Relaxed structures: Ta3Mo5

In Ta3Mo5, one Ta atom in 12 (next to 8 Mo and 6 Ta) was replaced by Ti or V. All runs used one cell of 32 atoms, in which the atoms and the lattice relaxed.

Ta3Mo5 (I4mm), relaxed in PBEsol:
{"group": "I4mm", "cell": {"a": 4.492, "c": 12.755}, "sites": [["Mo", "2a", 0, 0, 0.2565], ["Mo", "2a", 0, 0, 0.5027], ["Mo", "2a", 0, 0, 0.7579], ["Mo", "4b", 0, 0.5, 0.3776], ["Ta", "2a", 0, 0, 0], ["Ta", "4b", 0, 0.5, 0.1309]]}

Ta3Mo5 (I4mm), relaxed in HSE06:
{"group": "I4mm", "cell": {"a": 4.506, "c": 12.811}, "sites": [["Mo", "2a", 0, 0, 0.2568], ["Mo", "2a", 0, 0, 0.5024], ["Mo", "2a", 0, 0, 0.7594], ["Mo", "4b", 0, 0.5, 0.3771], ["Ta", "2a", 0, 0, 0.999], ["Ta", "4b", 0, 0.5, 0.1312]]}

Ta3Mo5 (I4mm), relaxed in HISS:
{"group": "I4mm", "cell": {"a": 4.496, "c": 12.822}, "sites": [["Mo", "2a", 0, 0, 0.257], ["Mo", "2a", 0, 0, 0.5022], ["Mo", "2a", 0, 0, 0.7604], ["Mo", "4b", 0, 0.5, 0.3768], ["Ta", "2a", 0, 0, 0.9984], ["Ta", "4b", 0, 0.5, 0.1314]]}

Ti substituting for Ta (next to 8 Mo and 6 Ta) in Ta3Mo5 (I4mm), 1 in 12, relaxed in r2SCAN:
32
Lattice="4.5138 4.513 0 4.5138 -4.513 0 0 4.513 -12.8414" pbc="T T T"
Mo 2.257 2.257 -12.807
Mo 6.771 2.256 -12.807
Ta 4.514 2.256 -11.159
Ta 2.257 4.513 -11.162
Ta 6.771 4.513 -11.157
Ta 4.514 6.769 -11.159
Mo 4.514 0 -9.548
Mo 2.257 2.256 -9.518
Mo 6.771 2.257 -9.518
Mo 4.514 4.513 -9.548
Mo 4.514 2.256 -7.992
Mo 2.257 4.513 -7.99
Mo 6.771 4.513 -7.985
Mo 4.514 6.769 -7.992
Mo 4.512 0 -6.384
Ta 2.257 2.249 -6.419
Ta 6.771 2.264 -6.419
Mo 4.515 4.513 -6.384
Ta 4.514 -2.256 -4.738
Ti 2.257 0 -4.732
Ta 6.771 0 -4.741
Ta 4.514 2.256 -4.738
Mo 4.508 0 -3.103
Mo 2.257 2.256 -3.129
Mo 6.771 2.257 -3.129
Mo 4.519 4.513 -3.103
Mo 4.514 -2.256 -1.575
Mo 2.257 0 -1.587
Mo 6.771 0 -1.581
Mo 4.514 2.256 -1.575
Ta 4.514 0 -0.007
Ta 4.514 4.513 -0.007

Ti substituting for Ta (next to 8 Mo and 6 Ta) in Ta3Mo5 (I4mm), 1 in 12, relaxed in PBEsol:
32
Lattice="4.4857 4.4851 0 4.4857 -4.4851 0 0 4.4851 -12.7479" pbc="T T T"
Mo 2.243 2.243 -12.715
Mo 6.729 2.242 -12.715
Ta 4.486 2.243 -11.079
Ta 2.243 4.485 -11.081
Ta 6.729 4.485 -11.077
Ta 4.486 6.728 -11.079
Mo 4.486 0 -9.477
Mo 2.243 2.242 -9.455
Mo 6.729 2.243 -9.455
Mo 4.486 4.485 -9.477
Mo 4.486 2.243 -7.931
Mo 2.243 4.485 -7.929
Mo 6.729 4.485 -7.925
Mo 4.486 6.728 -7.931
Ta 2.243 2.234 -6.367
Ta 6.729 2.251 -6.367
Mo 4.483 0 -6.336
Mo 4.489 4.485 -6.336
Ta 4.486 -2.243 -4.705
Ti 2.243 0 -4.7
Ta 6.729 0 -4.707
Ta 4.486 2.243 -4.705
Mo 4.479 0 -3.089
Mo 2.243 2.24 -3.108
Mo 6.729 2.245 -3.108
Mo 4.492 4.485 -3.089
Mo 4.486 -2.243 -1.563
Mo 2.243 0 -1.574
Mo 6.729 0 -1.568
Mo 4.486 2.243 -1.563
Ta 4.486 0 -0.003
Ta 4.486 4.485 -0.003

Ti substituting for Ta (next to 8 Mo and 6 Ta) in Ta3Mo5 (I4mm), 1 in 12, relaxed in HSE06:
32
Lattice="4.4973 4.4958 0 4.4973 -4.4958 0 0 4.4958 -12.8185" pbc="T T T"
Mo 2.249 2.248 -12.788
Mo 6.746 2.248 -12.788
Ta 4.497 2.248 -11.137
Ta 2.249 4.496 -11.14
Ta 6.746 4.496 -11.133
Ta 4.497 6.744 -11.137
Mo 4.497 0 -9.527
Mo 2.249 2.248 -9.488
Mo 6.746 2.248 -9.488
Mo 4.497 4.496 -9.527
Mo 4.497 2.248 -7.982
Mo 2.249 4.496 -7.982
Mo 6.746 4.496 -7.975
Mo 4.497 6.744 -7.982
Mo 4.496 0 -6.377
Ta 2.249 2.239 -6.417
Ta 6.746 2.257 -6.417
Mo 4.499 4.496 -6.377
Ta 4.497 -2.248 -4.727
Ti 2.249 0 -4.719
Ta 6.746 0 -4.731
Ta 4.497 2.248 -4.727
Mo 4.491 0 -3.084
Mo 2.249 2.248 -3.119
Mo 6.746 2.248 -3.119
Mo 4.503 4.496 -3.084
Mo 4.497 -2.248 -1.577
Mo 2.249 0 -1.59
Mo 6.746 0 -1.583
Mo 4.497 2.248 -1.577
Ta 4.497 0 -0.017
Ta 4.497 4.496 -0.017

V substituting for Ta (next to 8 Mo and 6 Ta) in Ta3Mo5 (I4mm), 1 in 12, relaxed in r2SCAN:
32
Lattice="4.5116 4.507 0 4.5116 -4.507 0 0 4.507 -12.8011" pbc="T T T"
Mo 2.256 2.252 -12.776
Mo 6.767 2.255 -12.776
Ta 4.512 2.254 -11.124
Ta 2.256 4.507 -11.127
Ta 6.767 4.507 -11.122
Ta 4.512 6.761 -11.124
Mo 4.513 0 -9.509
Mo 2.256 2.255 -9.483
Mo 6.767 2.252 -9.483
Mo 4.51 4.507 -9.509
Mo 4.512 2.254 -7.954
Mo 2.256 4.507 -7.956
Mo 6.767 4.507 -7.954
Mo 4.512 6.761 -7.954
Ta 2.256 2.225 -6.375
Ta 6.767 2.282 -6.375
Mo 4.495 0 -6.345
Mo 4.528 4.507 -6.345
Ta 4.512 -2.254 -4.722
V 2.256 0 -4.728
Ta 6.767 0 -4.725
Ta 4.512 2.254 -4.722
Mo 4.491 0 -3.116
Mo 2.256 2.232 -3.14
Mo 6.767 2.275 -3.14
Mo 4.532 4.507 -3.116
Mo 4.512 -2.254 -1.581
Mo 2.256 0 -1.59
Mo 6.767 0 -1.579
Mo 4.512 2.254 -1.581
Ta 4.513 0 -0.014
Ta 4.51 4.507 -0.014

V substituting for Ta (next to 8 Mo and 6 Ta) in Ta3Mo5 (I4mm), 1 in 12, relaxed in PBEsol:
32
Lattice="4.4819 4.4783 0 4.4819 -4.4783 0 0 4.4783 -12.7187" pbc="T T T"
Mo 2.241 2.238 -12.694
Mo 6.723 2.24 -12.694
Ta 4.482 2.239 -11.053
Ta 2.241 4.478 -11.056
Ta 6.723 4.478 -11.051
Ta 4.482 6.717 -11.053
Mo 4.483 0 -9.447
Mo 2.241 2.241 -9.427
Mo 6.723 2.238 -9.427
Mo 4.481 4.478 -9.447
Mo 4.482 2.239 -7.902
Mo 2.241 4.478 -7.902
Mo 6.723 4.478 -7.9
Mo 4.482 6.717 -7.902
Mo 4.465 0 -6.304
Ta 2.241 2.211 -6.331
Ta 6.723 2.267 -6.331
Mo 4.499 4.478 -6.304
Ta 4.482 -2.239 -4.693
V 2.241 0 -4.699
Ta 6.723 0 -4.695
Ta 4.482 2.239 -4.693
Mo 4.461 0 -3.102
Mo 2.241 2.218 -3.119
Mo 6.723 2.261 -3.119
Mo 4.503 4.478 -3.102
Mo 4.482 -2.239 -1.57
Mo 2.241 0 -1.579
Mo 6.723 0 -1.568
Mo 4.482 2.239 -1.57
Ta 4.483 0 -0.01
Ta 4.481 4.478 -0.01

V substituting for Ta (next to 8 Mo and 6 Ta) in Ta3Mo5 (I4mm), 1 in 12, relaxed in HSE06:
32
Lattice="4.4982 4.4905 0 4.4982 -4.4905 0 0 4.4905 -12.7649" pbc="T T T"
Mo 2.249 2.243 -12.746
Mo 6.747 2.247 -12.746
Ta 4.498 2.245 -11.09
Ta 2.249 4.49 -11.092
Ta 6.747 4.49 -11.088
Ta 4.498 6.736 -11.09
Mo 4.5 0 -9.477
Mo 4.496 4.49 -9.477
Mo 2.249 2.248 -9.442
Mo 6.747 2.242 -9.442
Mo 4.498 2.245 -7.935
Mo 2.249 4.49 -7.938
Mo 6.747 4.49 -7.938
Mo 4.498 6.736 -7.935
Ta 2.249 2.211 -6.362
Ta 6.747 2.279 -6.362
Mo 4.479 0 -6.328
Mo 4.518 4.49 -6.328
Ta 4.498 -2.245 -4.706
V 2.249 0 -4.712
Ta 6.747 0 -4.709
Ta 4.498 2.245 -4.706
Mo 4.477 0 -3.097
Mo 2.249 2.218 -3.131
Mo 6.747 2.272 -3.131
Mo 4.52 4.49 -3.097
Mo 4.498 -2.245 -1.583
Mo 2.249 0 -1.589
Mo 6.747 0 -1.578
Mo 4.498 2.245 -1.583
Ta 4.5 0 -0.024
Ta 4.497 4.49 -0.024

V substituting for Ta (next to 8 Mo and 6 Ta) in Ta3Mo5 (I4mm), 1 in 12, relaxed in HISS:
32
Lattice="4.4908 4.4776 0 4.4908 -4.4776 0 0 4.4776 -12.7699" pbc="T T T"
Mo 2.245 2.237 -12.755
Mo 6.736 2.241 -12.755
Ta 4.491 2.239 -11.092
Ta 2.245 4.478 -11.093
Ta 6.736 4.478 -11.091
Ta 4.491 6.716 -11.092
Mo 4.494 0 -9.478
Mo 4.488 4.478 -9.478
Mo 2.245 2.242 -9.433
Mo 6.736 2.236 -9.433
Mo 4.491 2.239 -7.941
Mo 2.245 4.478 -7.946
Mo 6.736 4.478 -7.95
Mo 4.491 6.716 -7.941
Ta 2.245 2.199 -6.369
Ta 6.736 2.279 -6.369
Mo 4.471 0 -6.332
Mo 4.51 4.478 -6.332
Ta 4.491 -2.239 -4.705
V 2.245 0 -4.711
Ta 6.736 0 -4.709
Ta 4.491 2.239 -4.705
Mo 4.472 0 -3.086
Mo 2.245 2.206 -3.134
Mo 6.736 2.272 -3.134
Mo 4.51 4.478 -3.086
Mo 4.491 -2.239 -1.59
Mo 2.245 0 -1.591
Mo 6.736 0 -1.582
Mo 4.491 2.239 -1.59
Ta 4.493 0 -0.032
Ta 4.489 4.478 -0.032
